Relaxed structures: NaNO3

In NaNO3, every Na atom was replaced by Li or K. Each began in the structure of NaNO3, and the atoms and the lattice relaxed within its symmetry.

NaNO3 (R32), relaxed in HSE06 (VASP):
{"group": "R32", "cell": {"a": 5.059, "c": 8.84}, "sites": [["N", "3b", 0, 0, 0.5], ["Na", "3a", 0, 0, 0], ["O", "9e", 0, 0.2468, 0.5]]}

NaNO3 (R32), relaxed in r2SCAN (VASP):
{"group": "R32", "cell": {"a": 5.006, "c": 8.636}, "sites": [["N", "3b", 0, 0, 0.5], ["Na", "3a", 0, 0, 0], ["O", "9e", 0, 0.2515, 0.5]]}

NaNO3 (R32), relaxed in LDA (GPAW):
{"group": "R32", "cell": {"a": 4.949, "c": 8.299}, "sites": [["N", "3b", 0, 0, 0.5], ["Na", "3a", 0, 0, 0], ["O", "9e", 0, 0.2519, 0.5]]}

LiNO3 (R32), relaxed in HSE06 (VASP):
{"group": "R32", "cell": {"a": 4.675, "c": 8.125}, "sites": [["Li", "3a", 0, 0, 0], ["N", "3b", 0, 0, 0.5], ["O", "9e", 0, 0.2669, 0.5]]}

LiNO3 (R32), relaxed in r2SCAN (VASP):
{"group": "R32", "cell": {"a": 4.635, "c": 7.983}, "sites": [["Li", "3a", 0, 0, 0], ["N", "3b", 0, 0, 0.5], ["O", "9e", 0, 0.2716, 0.5]]}

LiNO3 (R32), relaxed in LDA (GPAW):
{"group": "R32", "cell": {"a": 4.58, "c": 7.756}, "sites": [["Li", "3a", 0, 0, 0], ["N", "3b", 0, 0, 0.5], ["O", "9e", 0, 0.2722, 0.5]]}

KNO3 (R32), relaxed in HSE06 (VASP):
{"group": "R32", "cell": {"a": 5.563, "c": 9.964}, "sites": [["K", "3a", 0, 0, 0], ["N", "3b", 0, 0, 0.5], ["O", "9e", 0, 0.2246, 0.5]]}

KNO3 (R32), relaxed in r2SCAN (VASP):
{"group": "R32", "cell": {"a": 5.53, "c": 9.752}, "sites": [["K", "3a", 0, 0, 0], ["N", "3b", 0, 0, 0.5], ["O", "9e", 0, 0.2279, 0.5]]}

KNO3 (R32), relaxed in LDA (GPAW):
{"group": "R32", "cell": {"a": 5.43, "c": 9.151}, "sites": [["K", "3a", 0, 0, 0], ["N", "3b", 0, 0, 0.5], ["O", "9e", 0, 0.2298, 0.5]]}
